Relaxed structures: TaSe2

In TaSe2, one Ta atom in 8 was replaced by Fe or Zr. All runs used one cell of 24 atoms, in which the atoms and the lattice relaxed.

TaSe2 (P63/mmc), relaxed in rVV10 (our DFT code):
{"group": "P6_3/mmc", "cell": {"a": 3.496, "c": 13.066}, "sites": [["Se", "4f", "1/3", "2/3", 0.1204], ["Ta", "2d", "1/3", "2/3", 0.75]]}

Fe substituting for Ta in TaSe2 (P63/mmc), 1 in 8, spin-polarized, relaxed in rVV10 (our DFT code):
{"group": "P-6m2", "cell": {"a": 6.94, "c": 12.993}, "sites": [["Fe", "1a", 0, 0, 0], ["Se", "2g", 0, 0, 0.3689], ["Se", "2i", "2/3", "1/3", 0.1312], ["Se", "6n", 0.0005, 0.5002, 0.3691], ["Se", "6n", 0.16, 0.32, 0.125], ["Ta", "1f", "2/3", "1/3", 0.5], ["Ta", "3j", 0.5011, 0.0023, 0], ["Ta", "3k", 0.1663, 0.3326, 0.5]]}

Fe substituting for Ta in TaSe2 (P63/mmc), 1 in 8, spin-polarized, relaxed in r2SCAN+rVV10 (VASP):
{"group": "P-6m2", "cell": {"a": 6.866, "c": 12.996}, "sites": [["Fe", "1a", 0, 0, 0], ["Se", "2g", 0, 0, 0.3706], ["Se", "2i", "2/3", "1/3", 0.1288], ["Se", "6n", 0.0007, 0.5004, 0.3717], ["Se", "6n", 0.1603, 0.3207, 0.1233], ["Ta", "1f", "2/3", "1/3", 0.5], ["Ta", "3j", 0.5004, 0.0008, 0], ["Ta", "3k", 0.1653, 0.3305, 0.5]]}

Zr substituting for Ta in TaSe2 (P63/mmc), 1 in 8, relaxed in rVV10 (our DFT code):
{"group": "P-6m2", "cell": {"a": 7.045, "c": 13.066}, "sites": [["Se", "2g", 0, 0, 0.3698], ["Se", "2i", "2/3", "1/3", 0.1236], ["Se", "6n", 0.0005, 0.5002, 0.3715], ["Se", "6n", 0.1698, 0.3396, 0.133], ["Ta", "1f", "2/3", "1/3", 0.5], ["Ta", "3j", 0.0182, 0.5091, 0], ["Ta", "3k", 0.1646, 0.3292, 0.5], ["Zr", "1a", 0, 0, 0]]}

Zr substituting for Ta in TaSe2 (P63/mmc), 1 in 8, relaxed in r2SCAN+rVV10 (VASP):
{"group": "P-6m2", "cell": {"a": 6.972, "c": 13.068}, "sites": [["Se", "2g", 0, 0, 0.3781], ["Se", "2i", "2/3", "1/3", 0.121], ["Se", "6n", 0.1697, 0.3394, 0.1309], ["Se", "6n", 0.5017, 0.0034, 0.372], ["Ta", "1f", "2/3", "1/3", 0.5], ["Ta", "3j", 0.0203, 0.5102, 0], ["Ta", "3k", 0.174, 0.348, 0.5], ["Zr", "1a", 0, 0, 0]]}
